Relaxed structures: AlGa3P2As2

In AlGa3P2As2, every P atom was replaced by N or Sb. Each began in the structure of AlGa3P2As2, and the atoms and the lattice relaxed within its symmetry.

AlGa3P2As2 (R3m), relaxed in LDA (SIESTA):
{"group": "R3m", "cell": {"a": 3.911, "c": 38.329}, "sites": [["Al", "3a", 0, 0, 0.2511], ["As", "3a", 0, 0, 0.0625], ["As", "3a", 0, 0, 0.5624], ["Ga", "3a", 0, 0, 0.4987], ["Ga", "3a", 0, 0, 0.7513], ["Ga", "3a", 0, 0, 0.9989], ["P", "3a", 0, 0, 0.3126], ["P", "3a", 0, 0, 0.8125]]}

AlGa3N2As2 (R3m), relaxed in r2SCAN (VASP):
{"group": "R3m", "cell": {"a": 3.593, "c": 35.8}, "sites": [["Al", "3a", 0, 0, 0.7414], ["As", "3a", 0, 0, 0.4382], ["As", "3a", 0, 0, 0.9389], ["Ga", "3a", 0, 0, 0.0069], ["Ga", "3a", 0, 0, 0.2421], ["Ga", "3a", 0, 0, 0.5059], ["N", "3a", 0, 0, 0.1878], ["N", "3a", 0, 0, 0.6889]]}

AlGa3N2As2 (R3m), relaxed in PBEsol (VASP):
{"group": "R3m", "cell": {"a": 3.573, "c": 36.015}, "sites": [["Al", "3a", 0, 0, 0.7406], ["As", "3a", 0, 0, 0.4387], ["As", "3a", 0, 0, 0.9391], ["Ga", "3a", 0, 0, 0.007], ["Ga", "3a", 0, 0, 0.2417], ["Ga", "3a", 0, 0, 0.5065], ["N", "3a", 0, 0, 0.1879], ["N", "3a", 0, 0, 0.6884]]}

AlGa3N2As2 (R3m), relaxed in LDA (SIESTA):
{"group": "R3m", "cell": {"a": 3.558, "c": 35.809}, "sites": [["Al", "3a", 0, 0, 0.2591], ["As", "3a", 0, 0, 0.0609], ["As", "3a", 0, 0, 0.5615], ["Ga", "3a", 0, 0, 0.4937], ["Ga", "3a", 0, 0, 0.7582], ["Ga", "3a", 0, 0, 0.993], ["N", "3a", 0, 0, 0.3114], ["N", "3a", 0, 0, 0.8123]]}

AlGa3Sb2As2 (R3m), relaxed in r2SCAN (VASP):
{"group": "R3m", "cell": {"a": 4.179, "c": 41.02}, "sites": [["Al", "3a", 0, 0, 0.7527], ["As", "3a", 0, 0, 0.4374], ["As", "3a", 0, 0, 0.9375], ["Ga", "3a", 0, 0, 0.2523], ["Ga", "3a", 0, 0, 0.4975], ["Ga", "3a", 0, 0, 0.9973], ["Sb", "3a", 0, 0, 0.1876], ["Sb", "3a", 0, 0, 0.6875]]}

AlGa3Sb2As2 (R3m), relaxed in PBEsol (VASP):
{"group": "R3m", "cell": {"a": 4.171, "c": 40.932}, "sites": [["Al", "3a", 0, 0, 0.7527], ["As", "3a", 0, 0, 0.4374], ["As", "3a", 0, 0, 0.9374], ["Ga", "3a", 0, 0, 0.2525], ["Ga", "3a", 0, 0, 0.4976], ["Ga", "3a", 0, 0, 0.9972], ["Sb", "3a", 0, 0, 0.1877], ["Sb", "3a", 0, 0, 0.6875]]}

AlGa3Sb2As2 (R3m), relaxed in LDA (SIESTA):
{"group": "R3m", "cell": {"a": 4.148, "c": 40.687}, "sites": [["Al", "3a", 0, 0, 0.2473], ["As", "3a", 0, 0, 0.0626], ["As", "3a", 0, 0, 0.5627], ["Ga", "3a", 0, 0, 0.0026], ["Ga", "3a", 0, 0, 0.5024], ["Ga", "3a", 0, 0, 0.7476], ["Sb", "3a", 0, 0, 0.3124], ["Sb", "3a", 0, 0, 0.8123]]}
